Magnetic moments of AgFeMnO4 (Pnma)

The starting structure is that of NaMnVO4 (Pnma), with V replaced by Fe, and Na replaced by Ag.

VASP relaxed the atoms and the lattice in PBE+U, with PBE PAW potentials (O, Mn_pv, Fe_pv, Ag), a 520 eV cutoff, Gaussian smearing of 0.05 eV, U = 3.9 eV on Mn d, U = 5.3 eV on Fe d and 3×4×4 k-points along the computed cell's own vectors. r2SCAN was run once at that geometry, with no U, from the same starting spins. The spins are collinear and spin–orbit coupling is left out, so no moment has an orbital part. An atom's moment is the part within a sphere round it, so the atoms' moments needn't add up to the cell's. In a test, such moments on V to Ni lay typically 0.2 to 0.4 μB from measured ordered moments. In a test, a search of spin orders like the one below ended with antiparallel spins for three in four known antiferromagnets, and with parallel ones for seven in eight ferromagnets.

Computing times, on virtual CPUs of a shared server
Method | k-points | Work | Runs | Total CPU time
PBE+U (VASP) | 3×4×4 | 1 cell of 28 atoms, relaxed | 6 | 5.7 h
r2SCAN (VASP) | 3×4×4 | 1 cell of 28 atoms, fixed geometry | 1 | 2.2 h
A total includes any relaxation, mostly from another method's geometry, and further runs for band edges, spin states, other properties or references, whose cells and meshes can differ.

A machine-learned potential finds that the relaxed structure, once disturbed, distorts and gains about 35 meV per atom or more. In a metal, r2SCAN tends to overstate moments. The PBE+U formation energy is against the pure elements, each relaxed by the same method but with no U on Mn or Fe. It includes the fitted corrections of Wang et al. (2021) that the Materials Project uses: −0.687 eV for each O, −1.668 eV for each Mn and −2.256 eV for each Fe. In a test on known compounds, such values lay typically 0.05 eV per atom from measured enthalpies, and over 0.18 in one case of ten. It doesn't show whether the crystal is stable against other compounds.

The crystal is orthorhombic (Pnma). Its 28-atom cell in extended XYZ format, in Å:
28
Lattice="9.4766 0 0 0 6.4205 0 0 0 5.441" pbc="T T T"
O 3.587 1.605 4.957
O 8.325 1.605 3.204
O 5.89 4.815 0.484
O 1.151 4.815 2.237
O 1.017 1.605 1.768
O 5.756 1.605 0.952
O 8.459 4.815 3.673
O 3.721 4.815 4.489
O 1.11 3.008 4.269
O 5.848 0.202 3.893
O 8.367 6.219 1.172
O 3.629 3.412 1.548
O 8.367 3.412 1.172
O 3.629 6.219 1.548
O 1.11 0.202 4.269
O 5.848 3.008 3.893
Mn 0 3.21 2.721
Mn 4.738 3.21 0
Mn 4.738 0 0
Mn 0 0 2.721
Fe 1.642 1.605 5.374
Fe 6.38 1.605 2.787
Fe 7.835 4.815 0.067
Fe 3.097 4.815 2.654
Ag 1.523 4.815 0.04
Ag 6.261 4.815 2.681
Ag 7.954 1.605 5.401
Ag 3.216 1.605 2.76

Spin moments in μB, in the same order of atoms:
PBE+U: −0.06 −0.06 −0.06 −0.06 −0.07 −0.07 −0.07 −0.07 0.07 0.07 0.07 0.07 0.07 0.07 0.07 0.07 3.72 3.72 3.72 3.72 4.16 4.16 4.16 4.16 −0.10 −0.10 −0.10 −0.10
r2SCAN: 0.02 0.02 0.02 0.02 0.01 0.01 0.01 0.01 0.21 0.21 0.21 0.21 0.21 0.21 0.21 0.21 3.38 3.38 3.38 3.38 3.88 3.88 3.88 3.88 0.00 0.00 0.00 0.00

Property | Method and value
Net spin moment of the 28-atom cell | PBE+U gives 32.00 μB, r2SCAN gives 32.00 μB
Formation energy | PBE+U gives −1.305 eV/atom
Volume | PBE+U gives 11.82 Å³ per atom

In PBE+U the state given has parallel spins, and no gap or one of under 0.1 eV. Its spins started with sizes of 5 μB on Mn and 5 μB on Fe. The crystal was first relaxed from a start with parallel spins, and two other patterns of signs were then tried at that geometry. The first state is the one given. The nearest other had antiparallel spins that don't cancel, with a net moment of 22.00 μB for this cell, and lay within 1 meV per atom of Fe or Mn of it, above or below. So small a difference leaves the true order open. The relaxation kept the symmetry of the atoms and their starting spins. Any distortions of under 0.02 Å were then averaged out.